Relaxed structures: Au

In pure Au, one Au atom in 27 was replaced by Na, Sc or Nb. All runs used one cell of 27 atoms, in which the atoms and the lattice relaxed.

Na substituting for Au in Au (Fm-3m), 1 in 27, relaxed in r2SCAN:
{"group": "Fm-3m", "cell": {"a": 12.371}, "sites": [["Au", "24e", 0, 0, 0.3327], ["Au", "32f", 0.1669, 0.1669, 0.3331], ["Au", "48h", 0, 0.166, 0.166], ["Na", "4a", 0, 0, 0]]}

Na substituting for Au in Au (Fm-3m), 1 in 27, relaxed in PBEsol:
{"group": "Fm-3m", "cell": {"a": 12.251}, "sites": [["Au", "24e", 0, 0, 0.3328], ["Au", "32f", 0.1668, 0.1668, 0.3332], ["Au", "48h", 0, 0.1662, 0.1662], ["Na", "4a", 0, 0, 0]]}

Na substituting for Au in Au (Fm-3m), 1 in 27, relaxed in r2SCAN+SOC:
{"group": "Fm-3m", "cell": {"a": 12.332}, "sites": [["Au", "24e", 0, 0, 0.3327], ["Au", "32f", 0.1669, 0.1669, 0.3331], ["Au", "48h", 0, 0.166, 0.166], ["Na", "4a", 0, 0, 0]]}

Na substituting for Au in Au (Fm-3m), 1 in 27, relaxed in HSE06:
{"group": "Fm-3m", "cell": {"a": 12.384}, "sites": [["Au", "24e", 0, 0, 0.3327], ["Au", "32f", 0.1669, 0.1669, 0.3331], ["Au", "48h", 0, 0.1663, 0.1663], ["Na", "4a", 0, 0, 0]]}

Sc substituting for Au in Au (Fm-3m), 1 in 27, relaxed in r2SCAN:
{"group": "Fm-3m", "cell": {"a": 12.39}, "sites": [["Au", "24e", 0, 0, 0.3339], ["Au", "32f", 0.1668, 0.1668, 0.3332], ["Au", "48h", 0, 0.1653, 0.1653], ["Sc", "4a", 0, 0, 0]]}

Sc substituting for Au in Au (Fm-3m), 1 in 27, relaxed in PBEsol:
{"group": "Fm-3m", "cell": {"a": 12.264}, "sites": [["Au", "24e", 0, 0, 0.3338], ["Au", "32f", 0.1668, 0.1668, 0.3332], ["Au", "48h", 0, 0.1655, 0.1655], ["Sc", "4a", 0, 0, 0]]}

Sc substituting for Au in Au (Fm-3m), 1 in 27, relaxed in r2SCAN+SOC:
{"group": "Fm-3m", "cell": {"a": 12.348}, "sites": [["Au", "24e", 0, 0, 0.3339], ["Au", "32f", 0.1669, 0.1669, 0.3331], ["Au", "48h", 0, 0.1653, 0.1653], ["Sc", "4a", 0, 0, 0]]}

Sc substituting for Au in Au (Fm-3m), 1 in 27, relaxed in HSE06:
{"group": "Fm-3m", "cell": {"a": 12.397}, "sites": [["Au", "24e", 0, 0, 0.3337], ["Au", "32f", 0.1668, 0.1668, 0.3332], ["Au", "48h", 0, 0.1655, 0.1655], ["Sc", "4a", 0, 0, 0]]}

Nb substituting for Au in Au (Fm-3m), 1 in 27, relaxed in r2SCAN:
{"group": "Fm-3m", "cell": {"a": 12.379}, "sites": [["Au", "24e", 0, 0, 0.3346], ["Au", "32f", 0.1666, 0.1666, 0.3334], ["Au", "48h", 0, 0.1649, 0.1649], ["Nb", "4a", 0, 0, 0]]}

Nb substituting for Au in Au (Fm-3m), 1 in 27, relaxed in PBEsol:
{"group": "Fm-3m", "cell": {"a": 12.256}, "sites": [["Au", "24e", 0, 0, 0.3343], ["Au", "32f", 0.1666, 0.1666, 0.3334], ["Au", "48h", 0, 0.1652, 0.1652], ["Nb", "4a", 0, 0, 0]]}

Nb substituting for Au in Au (Fm-3m), 1 in 27, relaxed in r2SCAN+SOC:
{"group": "Fm-3m", "cell": {"a": 12.339}, "sites": [["Au", "24e", 0, 0, 0.3345], ["Au", "32f", 0.1667, 0.1667, 0.3333], ["Au", "48h", 0, 0.1649, 0.1649], ["Nb", "4a", 0, 0, 0]]}

Nb substituting for Au in Au (Fm-3m), 1 in 27, relaxed in HSE06:
{"group": "Fm-3m", "cell": {"a": 12.382}, "sites": [["Au", "24e", 0, 0, 0.3344], ["Au", "32f", 0.1666, 0.1666, 0.3334], ["Au", "48h", 0, 0.1648, 0.1648], ["Nb", "4a", 0, 0, 0]]}
